Crystal record: MgCd2ZnTeS3 (Cm)

MgCd2ZnTeS3 was derived from MgCd2ZnSe4 (P-42m; itself made from Cd3ZnSe4 by substitution) by replacing Se by Te, then replacing 75% of the Te by S in an ordered pattern.

The geometry is from HSE06 (VASP, 450 eV cutoff) under symmetry constraints. Values from r2SCAN (VASP) follow a separate relaxation.

Computing times, on virtual CPUs of a shared Intel Xeon server
Method | k-points | One run
HSE06 (VASP) | 3×3×3 | not given
r2SCAN (VASP) | 4×4×4 | not given
TASK (GPAW) | 4×4×4 | 4.4 min on 2 CPUs
SCAN+rVV10 (VASP) | 4×4×4 | not given
HSE03 (VASP) | 2×2×2 | not given
One run is the wall time to compute the 8-atom cell from scratch, at fixed geometry with those k-points, plus any analysis of its bands, orbitals and charges, which differs between methods. Semilocal runs correct the energies, forces and stresses of HSE06 (VASP) for a coarse k-mesh, and a single run's time leaves them out.

Spin-orbit coupling is left out of the properties listed below, though the crystal holds Te. The formation energy's elemental references include the S8 molecule. The HSE06 k-mesh is coarse, which can put its gap about 0.05 eV off.

data_MgCd2ZnTeS3
_symmetry_space_group_name_H-M 'Cm'
_symmetry_Int_Tables_number 8
_cell_length_a 8.374
_cell_length_b 8.284
_cell_length_c 5.895
_cell_angle_alpha 90
_cell_angle_beta 90.4
_cell_angle_gamma 90
loop_
_atom_site_label
_atom_site_fract_x
_atom_site_fract_y
_atom_site_fract_z
Mg1 0.4796 0 0.9831
Zn1 0.0165 0 0.9882
Te1 0.7558 0 0.2293
S1 0.0019 0.2435 0.7678
S2 0.245 0 0.2324
Cd1 0.2497 0.239 0.5157

At 0 K, the machine-learned potential PET-OMAD-S finds no imaginary vibration in a supercell of 64 atoms. Its HSE06 energy of mixing from MgCd2ZnTe4 and MgCd2ZnS4 in the P-42m structure is +39 meV/atom.

Property | Method and value
Band gap (eV) | HSE06 gives 2.04, r2SCAN gives 1.54
Formation energy (eV/atom) | HSE06 gives −0.872, r2SCAN gives −0.915
Volume per atom (Å³) | HSE06 gives 25.56, r2SCAN gives 25.40

In HSE06 the gap is direct; the valence edge is mainly Te p and S p; the conduction edge is mainly S s and Cd s. LDA in the program GPAW disagrees on the band gap, giving 0.89 eV. PBEsol in the program Quantum ESPRESSO disagrees on the band gap, giving 1.01 eV.